SrSiSO6 (P312)

This crystal was derived from SrGeTeO6 (P312) by replacing Te by S, then replacing Ge by Si.

How was it computed?
We optimised the atoms and lattice with plane-wave r2SCAN in our DFT code, keeping the symmetry. We then ran the hybrid HSE06 (our DFT code) on the result. For comparison we relaxed it with PBEsol (our DFT code).

Computing times, on virtual CPUs of a shared Intel Xeon server
Method | k-points | One run
r2SCAN (our DFT code) | 7×7×5 | 32 s on 1 CPU
PBEsol (our DFT code) | 7×7×5 | 39 s on 1 CPU
r2SCAN+rVV10 (our DFT code) | 7×7×5 | 20 s on 1 CPU
DSH (our DFT code) | 4×4×3 | 43 s on 1 CPU
HSE06 (our DFT code) | 4×4×3 | 38 s on 1 CPU
RPA@r2SCAN (VASP) | n/a | not given
HSE06+BSE (VASP) | 7×7×6 | not given
One run is the wall time to compute the 9-atom cell from scratch, at fixed geometry with those k-points, plus any analysis of its bands, orbitals and charges, which differs between methods. One run of DSH (our DFT code) leaves out the run for its permittivity. Semilocal runs correct the energies, forces and stresses of HSE06 (our DFT code) for a coarse k-mesh, and a single run's time leaves them out. The time of a method with +BSE in its name includes its semilocal bands and screening, but not the run whose gap it borrows. The RPA's time for a cell covers about twenty starts of its program, on the primitive cell and several k-meshes, which count as one run.

The formation energy's elemental references include the S8 molecule. The HSE06 k-mesh is coarse, which can put its gap about 0.05 eV off.

What does the calculation predict?
Property | Method and value
Band gap (eV) | r2SCAN gives 5.01, HSE06 gives 6.31, PBEsol gives 4.29
Formation energy (eV/atom) | r2SCAN gives −2.191, PBEsol gives −2.164
Volume per atom (Å³) | r2SCAN gives 11.07, PBEsol gives 11.04
Mean static permittivity | r2SCAN gives 9.2, PBEsol gives 9.7
Bulk modulus (GPa) | PBEsol gives 143
Harmonic-mean electron mass (m_e) | r2SCAN gives 0.611, HSE06 gives 0.582, PBEsol gives 0.618

In r2SCAN the gap is indirect; the valence edge is mainly O p; the conduction edge is mainly O p, S s and Sr s. The hybrid DSH in our DFT code disagrees on the band gap, giving 8.48 eV. Excitons were added by the Bethe-Salpeter equation (HSE06+BSE, in VASP), on r2SCAN bands moved rigidly to the gap of HSE06. In tests, such excitons' binding energies lay 10 to 90% above those of published calculations. The ions are held still. In a polar crystal their screening weakens the real binding, at times severalfold if it is well under 1 eV. The equation's k-mesh and limited bands can put its refractive index 5% off, or 10% near the absorption edge. HSE06's gap is often 1 to 3 eV too narrow in a wide-gap crystal, and about 1 eV in a thin film, which puts the excitons too low by as much, and an index up to 15% too high. In HSE06+BSE, the lowest direct exciton's binding energy is 1.67 eV, the lowest bright exciton's energy is 5.77 eV and the mean refractive index at 589 nm is 1.77. The binding energy counts from the smallest direct gap, and that exciton is dark or weak. The cohesive energies that follow leave out zero-point motion and spin-orbit coupling. Auxiliary-field quantum Monte Carlo (AFQMC, in our DFT code with VASP) gives a cohesive energy of 5.09 ± 0.08 eV/atom at the r2SCAN geometry, while PBEsol gives 5.52, r2SCAN gives 5.10, Hartree-Fock gives 2.87 and the RPA on Hartree-Fock's orbitals gives 4.65.

What is known of its stability?
At 0 K, r2SCAN finds no imaginary vibration at the zone centre. The RPA's numerical error is about 5 meV per atom in a crystal with a clear gap and 15 in one without, or at times three times that, so it doesn't resolve smaller differences. In RPA@r2SCAN (VASP), at the r2SCAN geometry, this crystal's formation energy from the elements is −2.218 eV/atom.

Where are the atoms?
The crystal is trigonal (P312). Its primitive cell in POSCAR format:
SrSiSO6
1.0
4.5982 0 0
-2.2991 3.9822 0
0 0 5.4397
O Si Sr S
6 1 1 1
Direct
0.9839 0.3753 0.6767
0.6247 0.6086 0.6767
0.3914 0.0161 0.6767
0.6247 0.0161 0.3233
0.3914 0.3753 0.3233
0.9839 0.6086 0.3233
0.3333 0.6667 0.5
0 0 0
0.6667 0.3333 0.5

Sr has 6 O at 2.49 Å; Si has 6 O at 1.77 Å; S has 6 O at 1.68 Å.